Relaxed structures from a DFT study of interstitial Ni in Te (P3121)

They can include metastable forms and reference structures, such as a clean host or a free molecule. Learned potentials proposed many of the starting structures, and made any amorphous part.

A periodic cell (NiTe54, charge +2), relaxed in r2SCAN+rVV10:
55
Lattice="-13.4167 0 0 -6.7084 -11.6192 0 -6.7084 3.8731 11.8911" pbc="T T T"
Te -18.384 -8.933 0.044
Te -9.566 -8.825 0.021
Te -16.218 -4.975 0.004
Te -11.79 -4.901 0.008
Te -5.106 -1.06 0.041
Te -0.667 -1.126 0.017
Te -9.641 -0.946 0.067
Ni -15.949 -9.829 0.398
Te -16.647 -7.8 1.948
Te -7.794 -7.767 1.993
Te -14.458 -3.877 2.003
Te -5.515 -3.884 1.96
Te -10.035 -3.828 1.981
Te -12.331 -0.048 2.031
Te -3.297 0.002 2.007
Te -12.135 -7.684 2.052
Te -7.87 0.151 2.062
Te -13.982 -6.709 3.943
Te -16.233 -2.836 3.942
Te -11.795 -2.798 3.941
Te -7.248 -2.807 3.885
Te -9.556 -6.721 3.965
Te -14.087 1.025 3.974
Te -5.015 1.067 3.987
Te -18.589 -6.671 4.105
Te -9.649 1.066 4.066
Te -14.028 -8.846 5.947
Te -20.612 -4.964 5.881
Te -11.81 -4.961 5.924
Te -22.933 -8.812 5.999
Te -18.594 -8.822 6.027
Te -16.234 -4.95 5.966
Te -14.06 -1.085 5.978
Te -9.593 -1.074 5.986
Te -18.482 -1.049 5.962
Te -16.699 -7.782 7.927
Te -12.304 -7.757 7.93
Te -21.063 -7.736 7.916
Te -14.472 -3.871 7.942
Te -10.036 -3.866 7.872
Te -18.833 -3.834 7.899
Te -7.771 0.021 7.948
Te -16.712 0.022 7.956
Te -12.271 0.002 7.963
Te -23.036 -6.677 9.842
Te -20.648 -2.721 9.78
Te -18.427 -6.727 9.905
Te -14.056 -6.745 9.899
Te -11.701 -2.862 9.895
Te -16.251 -2.834 9.883
Te -14.027 1.044 9.917
Te -9.541 1.027 9.912
Te -18.49 1.08 9.899
Te -20.481 -4.846 11.78
Te -14.011 -1.092 11.882

A periodic cell (NiTe54), relaxed in r2SCAN+rVV10:
55
Lattice="-13.4167 0 0 -6.7084 -11.6192 0 -6.7084 3.8731 11.8911" pbc="T T T"
Te -18.339 -8.928 0.037
Te -9.547 -8.819 0.026
Te -16.261 -4.988 0.024
Te -11.785 -4.923 0.019
Te -7.331 -4.931 0.025
Te -14.063 -1.118 0.032
Te -5.091 -1.05 0.036
Ni -15.892 -10.022 0.332
Te -16.574 -7.857 1.999
Te -7.736 -7.77 1.996
Te -14.492 -3.891 2.002
Te -10.014 -3.855 1.988
Te -5.544 -3.868 2.004
Te -12.281 -0.057 2.034
Te -3.288 0.006 2.016
Te -7.903 0.167 2.038
Te -12.145 -7.667 2.061
Te -11.779 -2.829 3.941
Te -7.301 -2.831 3.948
Te -18.43 -6.721 3.955
Te -13.975 -6.687 3.975
Te -9.509 -6.721 3.953
Te -16.251 -2.858 3.957
Te -14.037 1.007 3.979
Te -5.019 1.06 3.981
Te -9.639 1.101 4.054
Te -11.785 -4.945 5.948
Te -22.949 -8.817 5.955
Te -18.52 -8.798 5.968
Te -14.057 -8.82 5.967
Te -16.275 -4.977 5.96
Te -20.735 -4.924 5.961
Te -18.488 -1.057 5.962
Te -14.056 -1.087 5.99
Te -9.615 -1.064 5.984
Te -16.695 -7.762 7.937
Te -12.275 -7.758 7.943
Te -21.13 -7.727 7.897
Te -14.489 -3.885 7.942
Te -18.928 -3.822 7.902
Te -9.992 -3.815 7.894
Te -7.806 0.028 7.944
Te -16.717 0.02 7.955
Te -12.27 0.008 7.966
Te -23.016 -6.601 9.751
Te -20.688 -2.692 9.806
Te -18.45 -6.724 9.899
Te -14.021 -6.747 9.913
Te -11.725 -2.859 9.892
Te -16.236 -2.848 9.894
Te -18.507 1.037 9.894
Te -9.557 1.034 9.92
Te -14.024 1.06 9.918
Te -20.551 -4.796 11.813
Te -16.366 2.957 11.877

A periodic cell (NiTe54, charge +1, atomic moments summing to 0.8 μB), relaxed in r2SCAN+rVV10:
55
Lattice="-13.4167 0 0 -6.7084 -11.6192 0 -6.7084 3.8731 11.8911" pbc="T T T"
Te -18.369 -8.913 0.032
Te -9.572 -8.823 0.021
Te -16.247 -4.962 0.004
Te -7.32 -4.951 0.013
Te -11.781 -4.916 0.014
Te -14.081 -1.127 0.027
Te -5.104 -1.05 0.041
Te -9.653 -0.942 0.029
Ni -15.951 -9.905 0.402
Te -16.616 -7.776 1.979
Te -7.786 -7.769 1.991
Te -14.48 -3.885 2.001
Te -5.53 -3.874 1.982
Te -10.014 -3.84 1.982
Te -12.316 -0.056 2.033
Te -3.292 0.003 2.014
Te -7.875 0.144 2.043
Te -12.141 -7.672 2.062
Te -11.781 -2.821 3.935
Te -7.271 -2.825 3.918
Te -18.485 -6.746 3.997
Te -13.984 -6.694 3.959
Te -9.526 -6.705 3.959
Te -16.24 -2.847 3.95
Te -14.058 1.013 3.983
Te -9.641 1.08 4.05
Te -5.019 1.061 3.977
Te -11.786 -4.951 5.937
Te -20.68 -4.932 5.93
Te -22.945 -8.803 5.981
Te -18.545 -8.826 5.985
Te -14.048 -8.833 5.953
Te -16.256 -4.967 5.96
Te -14.051 -1.091 5.987
Te -9.601 -1.064 5.986
Te -18.484 -1.049 5.965
Te -16.689 -7.775 7.941
Te -12.299 -7.767 7.929
Te -21.096 -7.728 7.913
Te -14.485 -3.886 7.945
Te -18.889 -3.828 7.904
Te -10.001 -3.841 7.887
Te -7.789 0.027 7.947
Te -16.705 0.019 7.955
Te -12.266 -0.003 7.97
Te -23.019 -6.662 9.787
Te -20.674 -2.7 9.791
Te -18.438 -6.73 9.893
Te -14.028 -6.748 9.913
Te -11.711 -2.867 9.88
Te -16.239 -2.841 9.888
Te -18.488 1.049 9.896
Te -14.015 1.042 9.926
Te -9.553 1.04 9.913
Te -20.528 -4.788 11.814

A periodic cell (NiTe54, charge +1, atomic moments summing to 0.8 μB), relaxed in r2SCAN+rVV10:
55
Lattice="-13.4167 0 0 -6.7084 -11.6192 0 -6.7084 3.8731 11.8911" pbc="T T T"
Te -13.98 -8.803 0.008
Te -11.781 -4.901 0.026
Te -5.419 -3.932 1.802
Te -16.582 -7.808 1.888
Te -7.778 -7.765 1.946
Te -12.192 -7.722 2
Te -14.489 -3.917 1.961
Te -9.989 -3.856 1.996
Te -12.216 -0.01 1.971
Te -7.715 0.027 1.959
Te -3.279 0.032 1.976
Te -18.484 -6.952 3.829
Te -13.998 -6.724 3.93
Te -9.462 -6.704 3.944
Te -16.338 -2.938 3.939
Te -11.758 -2.839 3.938
Te -7.062 -2.813 3.858
Te -13.978 1.014 3.932
Te -9.485 1.023 3.918
Te -5.037 1.088 3.922
Ni -18.51 -4.483 4.366
Te -22.95 -8.822 5.941
Te -14.016 -8.824 5.946
Te -16.393 -5.022 5.941
Te -11.802 -4.949 5.942
Te -14.025 -1.074 5.947
Te -9.501 -1.079 5.916
Te -18.486 -8.945 6.001
Te -20.47 -4.877 5.955
Te -18.449 -0.99 5.969
Te -21.155 -7.774 7.915
Te -16.704 -7.765 7.938
Te -12.225 -7.74 7.92
Te -14.488 -3.866 7.941
Te -9.995 -3.891 7.888
Te -12.198 -0.006 7.903
Te -7.735 0.003 7.902
Te -18.786 -3.797 8.047
Te -16.683 0.058 7.951
Te -13.972 1.041 9.845
Te -9.519 1.036 9.845
Te -22.909 -6.719 9.869
Te -18.467 -6.707 9.873
Te -13.988 -6.705 9.871
Te -11.718 -2.861 9.871
Te -20.654 -2.805 9.906
Te -16.218 -2.828 9.884
Te -18.461 1.085 9.893
Te -22.932 -1.106 11.833
Te -14.044 -1.122 11.781
Te -25.151 -4.979 11.867
Te -16.291 -4.961 11.881
Te -20.721 2.817 11.88
Te -16.228 2.812 11.88
Te -11.761 2.822 11.878

A periodic cell (NiTe54, charge +1, atomic moments summing to 0.8 μB), relaxed in r2SCAN+rVV10:
55
Lattice="-13.4167 0 0 -6.7084 -11.6192 0 -6.7084 3.8731 11.8911" pbc="T T T"
Te -18.502 -8.824 -0.001
Te -14.017 -8.79 0.015
Te -11.77 -4.935 0.019
Te -7.257 -4.911 0.014
Te -13.962 -1.057 0.026
Te -16.246 -5.067 0.119
Te -5.116 -1.05 0.182
Te -16.714 -7.767 1.997
Te -12.202 -7.739 1.984
Te -7.773 -7.747 1.968
Te -14.441 -3.906 2.023
Te -9.984 -3.854 1.985
Te -5.532 -3.917 2.021
Te -12.187 0.022 1.998
Te -7.818 0.03 2
Te -3.176 0.03 2.064
Te -18.501 -6.699 3.92
Te -13.953 -6.709 3.949
Te -9.525 -6.686 3.928
Te -14.004 1.038 3.922
Te -16.202 -2.86 3.973
Te -11.728 -2.822 3.95
Te -7.283 -2.827 3.965
Te -9.511 1.077 3.986
Te -5.04 1.067 3.955
Te -18.61 -8.854 5.866
Te -13.961 -8.801 5.949
Te -9.586 -8.791 5.939
Te -14.014 -1.063 5.926
Te -20.738 -4.954 5.967
Te -16.252 -4.959 5.981
Te -11.756 -4.934 5.96
Te -9.508 -1.063 5.97
Te -5.096 -1.056 5.963
Te -16.817 -7.89 7.909
Te -21.23 -7.68 7.905
Te -12.189 -7.722 7.943
Te -18.946 -3.868 7.938
Te -14.476 -3.885 7.94
Te -9.974 -3.852 7.938
Te -16.716 0.021 7.933
Te -12.166 0.013 7.9
Te -7.663 -0.022 7.886
Ni -11.442 2.269 9.616
Te -18.555 -6.78 9.903
Te -22.967 -6.652 9.892
Te -13.988 -6.728 9.88
Te -16.221 -2.851 9.895
Te -20.685 -2.827 9.895
Te -11.726 -2.829 9.9
Te -18.448 1.048 9.886
Te -13.836 1.159 9.853
Te -9.358 0.915 10.011
Te -16.264 -4.962 11.887
Te -16.278 2.831 11.88

A periodic cell (NiTe54), relaxed in r2SCAN+rVV10:
55
Lattice="-13.4167 0 0 -6.7084 -11.6192 0 -6.7084 3.8731 11.8911" pbc="T T T"
Te -14.044 -8.865 0.045
Te -5.114 -8.801 0.01
Te -2.889 -4.926 0.014
Te -5.494 -3.808 1.925
Te -7.743 0.049 1.938
Te -3.249 0.034 1.937
Te -16.723 -7.707 1.951
Te -12.225 -7.733 1.961
Te -7.755 -7.719 1.963
Te -14.46 -3.867 1.968
Te -9.968 -3.845 1.962
Te -12.212 0.004 1.96
Te -7.279 -2.641 3.798
Te -18.455 -6.673 3.916
Te -13.981 -6.694 3.912
Te -9.539 -6.696 3.89
Te -11.765 -2.852 3.901
Te -16.213 -2.814 3.928
Te -13.973 1.04 3.911
Te -9.501 1.059 3.892
Te -5.001 1.086 3.887
Te -18.475 -8.789 5.918
Te -13.99 -8.819 5.916
Te -9.533 -8.787 5.915
Te -11.851 -4.991 5.885
Te -16.244 -4.901 5.936
Te -7.366 -4.658 5.876
Te -9.492 -1.188 5.904
Te -13.994 -1.062 5.919
Te -18.428 -1.001 5.905
Ni -7.966 -2.798 7.507
Te -21.178 -7.694 7.882
Te -16.695 -7.723 7.895
Te -12.221 -7.744 7.899
Te -14.445 -3.854 7.913
Te -18.985 -3.689 7.933
Te -7.711 -0.131 7.905
Te -16.636 0.046 7.894
Te -12.19 -0.004 7.89
Te -10.148 -3.948 8.007
Te -18.449 -6.68 9.842
Te -9.502 0.999 9.847
Te -13.961 1.075 9.832
Te -22.935 -6.713 9.861
Te -13.981 -6.713 9.864
Te -16.189 -2.806 9.866
Te -11.869 -2.791 9.938
Te -18.399 1.07 9.857
Te -20.743 -2.757 9.998
Te -11.741 2.838 11.838
Te -16.235 -4.921 11.867
Te -18.449 -1.034 11.875
Te -14 -1.01 11.861
Te -20.705 2.799 11.869
Te -16.242 2.794 11.858

A periodic cell (NiTe54), relaxed in r2SCAN+rVV10:
55
Lattice="-13.4167 0 0 -6.7084 -11.6192 0 -6.7084 3.8731 11.8911" pbc="T T T"
Te -14.037 -8.831 0.014
Te -9.61 -8.82 0.006
Te -11.799 -4.931 0.007
Te -14.385 -3.889 1.904
Te -12.23 0.033 1.929
Te -3.285 0.054 1.913
Te -16.71 -7.75 1.971
Te -12.253 -7.744 1.995
Te -7.804 -7.726 1.964
Te -9.976 -3.896 1.978
Te -5.565 -3.912 1.953
Te -7.763 -0.015 1.977
Te -16.311 -2.787 3.701
Te -13.999 1.142 3.833
Te -18.51 -6.754 3.906
Te -14.017 -6.696 3.943
Te -9.558 -6.714 3.941
Te -11.742 -2.853 3.927
Te -7.274 -2.883 3.943
Te -9.526 1.018 3.919
Te -4.998 0.975 3.929
Te -22.978 -8.85 5.94
Te -18.507 -8.839 5.934
Te -14.034 -8.819 5.933
Te -20.766 -5.005 5.945
Te -16.375 -4.859 5.853
Te -9.554 -1.088 5.937
Te -13.898 -0.951 5.852
Te -11.809 -4.924 5.956
Te -18.292 -1.203 5.995
Ni -15.917 -2.37 6.185
Te -21.197 -7.762 7.919
Te -16.728 -7.754 7.894
Te -12.257 -7.746 7.913
Te -18.977 -3.959 7.946
Te -9.994 -3.871 7.929
Te -14.644 -3.72 7.931
Te -7.743 -0.037 7.892
Te -16.605 -0.031 7.971
Te -12.182 0.05 7.976
Te -22.948 -6.721 9.874
Te -18.485 -6.725 9.852
Te -14.011 -6.708 9.853
Te -20.728 -2.872 9.885
Te -11.738 -2.827 9.882
Te -18.444 1.046 9.876
Te -9.499 1.02 9.851
Te -13.978 1.059 9.894
Te -16.357 -2.789 9.961
Te -22.931 -1.085 11.849
Te -11.778 -4.934 11.872
Te -14.063 -1.087 11.871
Te -16.257 2.784 11.886
Te -11.786 2.784 11.863
Te -7.316 2.805 11.862

A periodic cell (NiTe54, atomic moments summing to 1.4 μB), relaxed in r2SCAN+rVV10:
55
Lattice="-13.4167 0 0 -6.7084 -11.6192 0 -6.7084 3.8731 11.8911" pbc="T T T"
Te -18.506 -8.806 0.015
Te -16.248 -4.917 0.023
Te -13.967 -1.084 0.001
Te -14.056 -8.884 0.054
Te -5.492 -3.812 1.92
Te -3.23 0.048 1.936
Te -7.768 0.06 1.932
Te -16.695 -7.656 1.958
Te -12.252 -7.694 1.956
Te -7.745 -7.696 1.959
Te -14.373 -3.806 1.978
Te -10.013 -3.839 1.955
Te -12.166 0.048 1.963
Te -7.267 -2.648 3.791
Te -18.443 -6.655 3.924
Te -13.996 -6.67 3.915
Te -9.541 -6.662 3.896
Te -16.164 -2.781 3.906
Te -11.784 -2.825 3.902
Te -13.943 1.084 3.888
Te -9.496 1.079 3.9
Te -4.998 1.116 3.887
Te -11.983 -5.135 5.843
Te -18.455 -8.798 5.919
Te -9.518 -8.769 5.912
Te -16.223 -4.884 5.941
Te -7.341 -4.695 5.884
Te -18.405 -0.976 5.893
Te -13.976 -1.046 5.917
Te -14.071 -8.991 5.968
Te -9.556 -1.285 5.954
Ni -8.017 -2.855 7.51
Te -12.273 -7.772 7.871
Te -21.171 -7.657 7.883
Te -16.669 -7.738 7.892
Te -14.427 -3.843 7.911
Te -7.75 -0.118 7.877
Te -12.194 0.011 7.899
Te -16.632 0.072 7.899
Te -10.205 -4.038 7.976
Te -18.976 -3.679 7.961
Te -22.941 -6.677 9.847
Te -18.422 -6.683 9.839
Te -18.417 1.118 9.822
Te -13.958 1.087 9.834
Te -13.971 -6.71 9.866
Te -16.176 -2.802 9.864
Te -11.829 -2.775 9.941
Te -9.492 1.016 9.859
Te -20.764 -2.752 10.003
Te -16.228 -4.945 11.879
Te -14.007 -1.062 11.854
Te -18.473 -1.036 11.87
Te -16.258 2.782 11.851
Te -11.735 2.805 11.85

A periodic cell (NiTe54, charge +2), relaxed in r2SCAN+rVV10:
55
Lattice="-13.4167 0 0 -6.7084 -11.6192 0 -6.7084 3.8731 11.8911" pbc="T T T"
Te -16.26 -4.928 0.003
Te -14.037 -8.882 0.061
Te -16.758 -7.699 1.948
Te -5.494 -3.84 1.909
Te -7.737 0.03 1.942
Te -3.249 0.015 1.918
Te -12.224 -7.718 1.973
Te -7.756 -7.71 1.955
Te -14.402 -3.855 1.971
Te -9.997 -3.858 1.969
Te -12.216 0.02 1.951
Te -7.234 -2.68 3.802
Te -13.973 -6.675 3.925
Te -9.533 -6.683 3.905
Te -16.181 -2.816 3.911
Te -11.784 -2.815 3.905
Te -13.971 1.059 3.899
Te -9.489 1.056 3.899
Te -4.985 1.101 3.893
Te -18.462 -6.669 3.956
Te -11.874 -4.979 5.845
Te -18.479 -8.822 5.91
Te -13.968 -8.823 5.916
Te -9.532 -8.784 5.92
Te -16.237 -4.893 5.939
Te -7.366 -4.693 5.912
Te -9.532 -1.161 5.907
Te -14.005 -1.054 5.918
Te -5.022 -0.989 5.886
Ni -7.987 -2.817 7.513
Te -16.698 -7.763 7.879
Te -21.166 -7.687 7.88
Te -12.207 -7.737 7.901
Te -14.447 -3.843 7.91
Te -7.74 -0.111 7.889
Te -16.667 0.043 7.891
Te -12.21 0.007 7.896
Te -10.165 -3.974 7.984
Te -18.97 -3.689 7.96
Te -18.417 -6.7 9.848
Te -13.97 1.081 9.83
Te -22.922 -6.729 9.876
Te -13.966 -6.697 9.857
Te -16.195 -2.797 9.861
Te -9.501 1.006 9.855
Te -18.424 1.093 9.857
Te -20.745 -2.786 10.032
Te -11.845 -2.729 9.95
Te -14.024 -1.048 11.826
Te -11.753 2.804 11.844
Te -16.236 -4.916 11.867
Te -11.826 -4.909 11.872
Te -18.457 -1.021 11.879
Te -20.7 2.8 11.861
Te -16.247 2.781 11.861

A periodic cell (NiTe117, charge +1, atomic moments summing to 0.8 μB), relaxed in r2SCAN+rVV10:
118
Lattice="11.1806 11.6192 5.9455 -11.1806 11.6192 -5.9455 -6.7084 11.6192 11.8911" pbc="T T T"
Te -9.924 11.657 -3.939
Te -5.038 8.775 -1.986
Te -7.259 12.659 -1.988
Te -9.51 16.522 -1.986
Te -5.01 16.533 -1.995
Te -5.044 6.7 -0.005
Te -0.576 6.702 0
Te -7.27 10.585 -0.004
Te -2.833 10.551 -0.02
Te -9.506 14.458 0.004
Te -5.03 14.471 -0.003
Te -11.776 18.316 0.008
Te -7.273 18.333 -0.003
Te -2.595 18.378 0.024
Te -0.541 22.284 0.032
Te -0.567 14.319 0.086
Te -1.009 3.859 1.965
Te 3.467 3.875 1.986
Te -3.253 7.727 1.967
Te 1.209 7.725 1.985
Te -5.491 11.611 1.981
Te -1.041 11.604 1.976
Te 3.449 11.596 1.977
Te 1.204 15.445 2.021
Te -12.218 15.488 1.993
Te -7.73 15.498 1.977
Te -3.251 15.477 1.99
Te -14.499 19.313 1.973
Te -9.997 19.347 1.981
Te 3.438 19.346 1.994
Te -5.505 19.37 1.968
Te -3.241 23.228 1.971
Te -0.933 19.442 2.109
Te -2.81 4.902 3.948
Te -5.056 8.789 3.931
Te -7.282 12.683 3.941
Te 3.882 16.538 3.942
Te -5.043 24.268 3.943
Te -0.582 8.764 3.96
Te 3.906 8.782 3.953
Te 1.659 12.628 3.959
Te -2.832 12.655 3.961
Te 6.128 12.669 3.953
Te -9.529 16.527 3.955
Te -5.043 16.539 3.958
Te -0.587 16.512 3.983
Te -11.79 20.384 3.957
Te -7.287 20.4 3.959
Te -2.811 20.422 4.006
Te 1.695 20.396 3.973
Te -0.554 24.284 3.977
Te -7.277 10.609 5.919
Te -2.822 10.57 5.941
Te 1.663 10.553 5.944
Te 6.165 10.597 5.926
Te -0.592 14.418 5.945
Te 3.884 14.448 5.926
Te -9.517 14.457 5.939
Te -5.056 14.459 5.934
Te 8.377 14.454 5.942
Te -11.781 18.317 5.949
Te -7.284 18.328 5.945
Te 1.651 18.306 5.947
Te -14.008 22.194 5.948
Te -9.517 22.172 5.921
Te -5.048 22.202 5.94
Te -7.259 26.05 5.894
Te -2.806 26.061 5.938
Te -2.814 18.323 5.964
Te -0.557 22.206 5.958
Te -5.392 27.023 7.815
Te -5.503 11.61 7.914
Te -1.037 11.593 7.915
Te 3.454 11.597 7.908
Te -7.733 15.488 7.919
Te -3.265 15.473 7.918
Te 1.193 15.464 7.912
Te 5.686 15.47 7.891
Te -9.976 19.342 7.915
Te -5.493 19.355 7.921
Te -1.021 19.359 7.932
Te 3.435 19.353 7.909
Te -12.201 23.216 7.914
Te -7.738 23.207 7.907
Te -3.25 23.216 7.921
Te 1.225 23.242 7.933
Te -10.002 27.067 7.878
Te -7.319 27.883 9.801
Te -2.838 12.63 9.892
Te 1.656 12.63 9.882
Te -7.269 12.696 9.899
Te -9.526 16.531 9.9
Te -5.036 16.537 9.908
Te -0.619 16.51 9.879
Te 3.887 16.509 9.868
Te -7.29 20.389 9.897
Te -2.813 20.399 9.908
Te 1.63 20.396 9.867
Te -9.546 24.242 9.883
Te -5.043 24.234 9.901
Te -0.578 24.274 9.909
Te -2.857 28.122 9.912
Te -5.203 31.91 9.927
Ni -7.357 30.321 10.284
Te 1.586 18.269 11.787
Te 6.137 18.299 11.835
Te -0.622 14.43 11.855
Te -5.032 14.467 11.899
Te -2.809 18.327 11.894
Te -5.048 22.172 11.893
Te -0.573 22.198 11.892
Te -2.825 26.049 11.896
Te -5.177 29.872 11.921
Te 3.5 19.286 13.668
Te -1.015 19.347 13.872
Te 1.208 23.246 13.866
Te -1.04 27.101 13.86
Te 1.854 20.413 15.791

A periodic cell (NiTe117), relaxed in r2SCAN+rVV10:
118
Lattice="11.1806 11.6192 5.9455 -11.1806 11.6192 -5.9455 -6.7084 11.6192 11.8911" pbc="T T T"
Te -10.001 11.623 -3.962
Te -7.304 12.648 -1.985
Te -9.544 16.515 -1.972
Te -5.065 16.511 -1.99
Te -5.192 8.814 -1.881
Te -7.327 10.608 0.021
Te -9.545 14.442 0.003
Te -5.065 14.453 -0.005
Te -0.63 14.452 0.007
Te -11.798 18.308 0.008
Te -7.31 18.339 -0.015
Te -2.83 18.331 0.001
Te -0.596 22.214 -0.006
Te -5.123 6.716 0.055
Te -0.625 6.652 0.076
Te -2.905 10.617 0.066
Te -5.513 19.383 1.94
Te -1.054 3.847 2.004
Te 3.417 3.861 1.985
Te -3.32 7.739 2.015
Te 1.171 7.72 2.013
Te -5.544 11.63 2.009
Te -1.082 11.633 2.016
Te 3.434 11.653 2.004
Te -12.227 15.473 1.986
Te -7.765 15.482 1.98
Te -3.298 15.498 1.98
Te 1.148 15.499 1.988
Te -14.482 19.36 1.981
Te -10.008 19.362 1.966
Te -1.053 19.366 1.983
Te 3.385 19.371 1.986
Te -3.281 23.227 1.974
Te -7.301 20.527 3.838
Te -9.567 16.499 3.945
Te -11.812 20.386 3.932
Te -2.851 4.886 3.977
Te -5.102 8.777 3.992
Te -0.613 8.759 3.983
Te 3.87 8.783 3.959
Te -7.338 12.668 3.992
Te -2.867 12.661 3.999
Te 1.616 12.679 3.966
Te 6.11 12.672 3.972
Te -5.075 16.542 3.97
Te -0.627 16.544 3.97
Te 3.843 16.541 3.964
Te -2.836 20.402 3.969
Te 1.612 20.402 3.976
Te -5.051 24.286 3.95
Te -0.609 24.268 3.968
Te 1.623 10.604 5.935
Te 6.106 10.597 5.943
Te 3.851 14.471 5.942
Te -11.876 18.284 5.867
Te -7.38 18.54 5.888
Te -9.522 22.047 5.937
Te -14.027 22.199 5.946
Te -5.026 22.225 5.935
Te -7.31 26.05 5.94
Te -7.323 10.601 5.965
Te -2.846 10.589 5.966
Te 8.34 14.441 5.974
Te -9.56 14.482 5.961
Te -5.097 14.494 5.957
Te -0.622 14.478 5.951
Te -2.831 18.349 5.959
Te 1.613 18.327 5.96
Te -0.605 22.206 5.958
Te -2.844 26.06 5.956
Ni -8.015 20.36 7.579
Te -5.537 11.632 7.94
Te -1.048 11.635 7.934
Te 3.394 11.671 7.913
Te -7.785 15.542 7.932
Te -3.317 15.517 7.941
Te 1.158 15.505 7.928
Te 5.628 15.485 7.935
Te -1.042 19.366 7.94
Te -7.745 23.045 7.918
Te -12.229 23.198 7.927
Te -3.262 23.246 7.94
Te 1.167 23.233 7.949
Te -9.996 27.079 7.923
Te -5.541 27.089 7.927
Te -10.182 19.253 8.02
Te 3.394 19.353 7.954
Te -5.607 19.509 7.983
Te 1.621 12.646 9.904
Te -7.319 12.673 9.917
Te -2.842 12.651 9.915
Te -9.564 16.52 9.944
Te -0.617 16.523 9.917
Te 3.846 16.515 9.916
Te -5.101 16.555 9.92
Te -2.806 20.398 9.933
Te 1.614 20.394 9.939
Te -9.554 24.21 9.913
Te -5.067 24.272 9.921
Te -0.616 24.268 9.932
Te -7.321 28.128 9.911
Te -2.845 28.134 9.904
Te -5.084 32.015 9.906
Te -7.385 20.466 10.084
Te -0.601 14.442 11.889
Te -5.083 14.472 11.894
Te -2.835 18.335 11.905
Te 1.624 18.32 11.906
Te 6.092 18.321 11.9
Te -5.054 22.237 11.921
Te -0.605 22.208 11.917
Te -2.845 26.077 11.9
Te -5.089 29.953 11.889
Te -1.049 19.362 13.882
Te 3.413 19.353 13.88
Te 1.185 23.253 13.884
Te -1.075 27.13 13.878
Te 1.635 20.399 15.861

A periodic cell (NiTe117, charge +1, atomic moments summing to 0.8 μB), relaxed in r2SCAN+rVV10:
118
Lattice="11.1806 11.6192 5.9455 -11.1806 11.6192 -5.9455 -6.7084 11.6192 11.8911" pbc="T T T"
Te -9.937 11.656 -3.946
Te -5.035 8.765 -1.99
Te -7.261 12.651 -1.987
Te -9.508 16.513 -1.982
Te -5.013 16.52 -1.983
Te -5.038 6.709 -0.009
Te -0.575 6.706 -0.003
Te -7.273 10.591 -0.008
Te -2.83 10.559 -0.026
Te -9.508 14.46 0.001
Te -5.035 14.467 -0.002
Te -11.773 18.318 0.004
Te -7.268 18.335 -0.008
Te -2.599 18.363 0.04
Te -0.554 22.272 0.021
Te -0.573 14.333 0.081
Te -1.012 3.863 1.961
Te 3.464 3.877 1.986
Te -3.256 7.74 1.97
Te 1.209 7.728 1.984
Te -5.491 11.611 1.981
Te -1.04 11.608 1.974
Te 3.445 11.601 1.977
Te -12.215 15.496 1.985
Te -7.732 15.502 1.977
Te -3.26 15.47 2
Te 1.198 15.452 2.014
Te -14.501 19.325 1.975
Te -9.995 19.353 1.979
Te -5.495 19.375 1.963
Te 3.433 19.353 1.995
Te -3.244 23.232 1.966
Te -0.926 19.442 2.09
Te -2.808 4.895 3.947
Te -5.054 8.771 3.941
Te -7.276 12.68 3.943
Te -5.04 24.255 3.942
Te -0.58 8.754 3.963
Te 3.913 8.771 3.956
Te -2.827 12.645 3.961
Te 1.661 12.615 3.965
Te 6.128 12.657 3.956
Te -9.524 16.517 3.958
Te -5.045 16.528 3.961
Te -0.584 16.503 3.985
Te 3.887 16.527 3.95
Te -11.786 20.376 3.957
Te -7.279 20.387 3.954
Te -2.797 20.409 3.997
Te 1.696 20.383 3.977
Te -0.557 24.274 3.976
Te -7.273 10.629 5.92
Te -2.824 10.573 5.938
Te 1.658 10.556 5.946
Te 6.158 10.596 5.924
Te -0.591 14.429 5.95
Te -9.521 14.457 5.935
Te -5.054 14.463 5.934
Te 3.889 14.454 5.927
Te 8.378 14.455 5.931
Te -11.775 18.324 5.944
Te -7.28 18.332 5.937
Te 1.656 18.307 5.947
Te -14.016 22.2 5.94
Te -9.518 22.18 5.923
Te -5.045 22.2 5.93
Te -7.269 26.047 5.884
Te -2.802 26.071 5.934
Te -2.815 18.33 5.953
Te -0.562 22.21 5.952
Te -5.405 27.018 7.815
Te -5.499 11.629 7.92
Te -1.046 11.604 7.917
Te 3.449 11.604 7.914
Te -7.734 15.489 7.917
Te -3.272 15.489 7.923
Te 1.196 15.477 7.918
Te 5.69 15.479 7.891
Te -9.971 19.351 7.911
Te -5.497 19.36 7.921
Te -1.028 19.364 7.93
Te 3.437 19.358 7.915
Te -12.207 23.224 7.914
Te -7.739 23.215 7.905
Te -3.254 23.216 7.918
Te 1.22 23.239 7.934
Te -10.001 27.077 7.891
Te -7.319 27.88 9.794
Te -2.838 12.626 9.9
Te 1.652 12.62 9.887
Te -7.28 12.68 9.905
Te -9.517 16.518 9.899
Te -5.047 16.526 9.912
Te -0.604 16.51 9.895
Te 3.896 16.498 9.872
Te -7.287 20.379 9.899
Te -2.812 20.385 9.911
Te 1.643 20.371 9.886
Te -9.535 24.235 9.887
Te -5.039 24.226 9.903
Te -0.578 24.262 9.908
Te -2.852 28.118 9.91
Te -5.211 31.919 9.923
Ni -7.371 30.308 10.264
Te 1.602 18.258 11.807
Te 6.155 18.295 11.84
Te -0.619 14.439 11.855
Te -5.037 14.469 11.895
Te -2.807 18.33 11.896
Te -5.048 22.177 11.888
Te -0.576 22.202 11.889
Te -2.825 26.059 11.891
Te -5.163 29.862 11.888
Te 3.507 19.349 13.698
Te -1.01 19.355 13.875
Te 1.198 23.254 13.865
Te -1.042 27.111 13.86
Te 1.827 20.397 15.818
